Relaxed structures: SrCaPt2Ga

In SrCaPt2Ga, every Ga atom was replaced by Mg, Al or Cd. Each began in the structure of SrCaPt2Ga, and the atoms and the lattice relaxed within its symmetry.

SrCaPt2Ga (Imm2), relaxed in r2SCAN+SOC (our DFT code):
{"group": "Imm2", "cell": {"a": 4.244, "b": 5.686, "c": 9.27}, "sites": [["Ca", "2a", 0, 0, 0.3095], ["Ga", "2b", 0, 0.5, 0.4966], ["Pt", "4d", 0, 0.2513, 0.9987], ["Sr", "2a", 0, 0, 0.6965]]}

SrCaPt2Ga (Imm2), relaxed in SCAN+rVV10 (VASP):
{"group": "Imm2", "cell": {"a": 4.201, "b": 5.62, "c": 9.22}, "sites": [["Ca", "2a", 0, 0, 0.3087], ["Ga", "2b", 0, 0.5, 0.4974], ["Pt", "4d", 0, 0.2527, 0.9985], ["Sr", "2a", 0, 0, 0.6968]]}

SrCaPt2Ga (Imm2), relaxed in HISS+SOC (our DFT code):
{"group": "Imm2", "cell": {"a": 4.238, "b": 5.707, "c": 9.307}, "sites": [["Ca", "2a", 0, 0, 0.3111], ["Ga", "2b", 0, 0.5, 0.4975], ["Pt", "4d", 0, 0.2476, 0.9984], ["Sr", "2a", 0, 0, 0.6946]]}

SrCaPt2Mg (Imm2), relaxed in PBEsol (our DFT code):
{"group": "Imm2", "cell": {"a": 4.343, "b": 5.813, "c": 9.018}, "sites": [["Ca", "2a", 0, 0, 0.301], ["Mg", "2b", 0, 0.5, 0.5015], ["Pt", "4d", 0, 0.2665, 0.9986], ["Sr", "2a", 0, 0, 0.7002]]}

SrCaPt2Mg (Imm2), relaxed in HISS+SOC (our DFT code):
{"group": "Imm2", "cell": {"a": 4.339, "b": 5.872, "c": 9.18}, "sites": [["Ca", "2a", 0, 0, 0.3029], ["Mg", "2b", 0, 0.5, 0.5016], ["Pt", "4d", 0, 0.2641, 0.9983], ["Sr", "2a", 0, 0, 0.699]]}

SrCaPt2Al (Imm2), relaxed in PBEsol (our DFT code):
{"group": "Imm2", "cell": {"a": 4.158, "b": 5.693, "c": 9.295}, "sites": [["Al", "2b", 0, 0.5, 0.4984], ["Ca", "2a", 0, 0, 0.3068], ["Pt", "4d", 0, 0.2526, 0.9983], ["Sr", "2a", 0, 0, 0.6982]]}

SrCaPt2Al (Imm2), relaxed in HISS+SOC (our DFT code):
{"group": "Imm2", "cell": {"a": 4.16, "b": 5.735, "c": 9.477}, "sites": [["Al", "2b", 0, 0.5, 0.4979], ["Ca", "2a", 0, 0, 0.3105], ["Pt", "4d", 0, 0.2471, 0.9982], ["Sr", "2a", 0, 0, 0.6953]]}

SrCaPt2Cd (Imm2), relaxed in r2SCAN (our DFT code):
{"group": "Imm2", "cell": {"a": 4.479, "b": 5.937, "c": 8.881}, "sites": [["Ca", "2a", 0, 0, 0.7007], ["Cd", "2b", 0, 0.5, 0.4968], ["Pt", "4d", 0, 0.2744, 0.0018], ["Sr", "2a", 0, 0, 0.2988]]}

SrCaPt2Cd (Imm2), relaxed in r2SCAN+SOC (our DFT code):
{"group": "Imm2", "cell": {"a": 4.483, "b": 5.9, "c": 8.902}, "sites": [["Ca", "2a", 0, 0, 0.7005], ["Cd", "2b", 0, 0.5, 0.4972], ["Pt", "4d", 0, 0.2739, 0.0017], ["Sr", "2a", 0, 0, 0.2989]]}

SrCaPt2Cd (Imm2), relaxed in SCAN+rVV10 (VASP):
{"group": "Imm2", "cell": {"a": 4.45, "b": 5.837, "c": 8.84}, "sites": [["Ca", "2a", 0, 0, 0.701], ["Cd", "2b", 0, 0.5, 0.4979], ["Pt", "4d", 0, 0.277, 0.0015], ["Sr", "2a", 0, 0, 0.298]]}

SrCaPt2Cd (Imm2), relaxed in HSE06 (our DFT code):
{"group": "Imm2", "cell": {"a": 4.508, "b": 5.942, "c": 8.908}, "sites": [["Ca", "2a", 0, 0, 0.7002], ["Cd", "2b", 0, 0.5, 0.4969], ["Pt", "4d", 0, 0.2727, 0.0018], ["Sr", "2a", 0, 0, 0.2993]]}

SrCaPt2Cd (Imm2), relaxed in HISS+SOC (our DFT code):
{"group": "Imm2", "cell": {"a": 4.508, "b": 5.894, "c": 8.923}, "sites": [["Ca", "2a", 0, 0, 0.3004], ["Cd", "2b", 0, 0.5, 0.5026], ["Pt", "4d", 0, 0.2708, 0.9984], ["Sr", "2a", 0, 0, 0.7002]]}

SrCaPt2Mg (Imm2), held on the lattice of SrCaPt2Ga, relaxed in r2SCAN (our DFT code):
{"group": "Imm2", "cell": {"a": 4.244, "b": 5.714, "c": 9.248}, "sites": [["Ca", "2a", 0, 0, 0.3029], ["Mg", "2b", 0, 0.5, 0.5015], ["Pt", "4d", 0, 0.2646, 0.9977], ["Sr", "2a", 0, 0, 0.7002]]}

SrCaPt2Mg (Imm2), held on the lattice of SrCaPt2Ga, relaxed in PBEsol (our DFT code):
{"group": "Imm2", "cell": {"a": 4.228, "b": 5.654, "c": 9.151}, "sites": [["Ca", "2a", 0, 0, 0.3018], ["Mg", "2b", 0, 0.5, 0.5015], ["Pt", "4d", 0, 0.2649, 0.998], ["Sr", "2a", 0, 0, 0.7006]]}

SrCaPt2Mg (Imm2), held on the lattice of SrCaPt2Ga, relaxed in HISS+SOC (our DFT code):
{"group": "Imm2", "cell": {"a": 4.238, "b": 5.707, "c": 9.306}, "sites": [["Ca", "2a", 0, 0, 0.3038], ["Mg", "2b", 0, 0.5, 0.5014], ["Pt", "4d", 0, 0.2631, 0.9978], ["Sr", "2a", 0, 0, 0.6992]]}
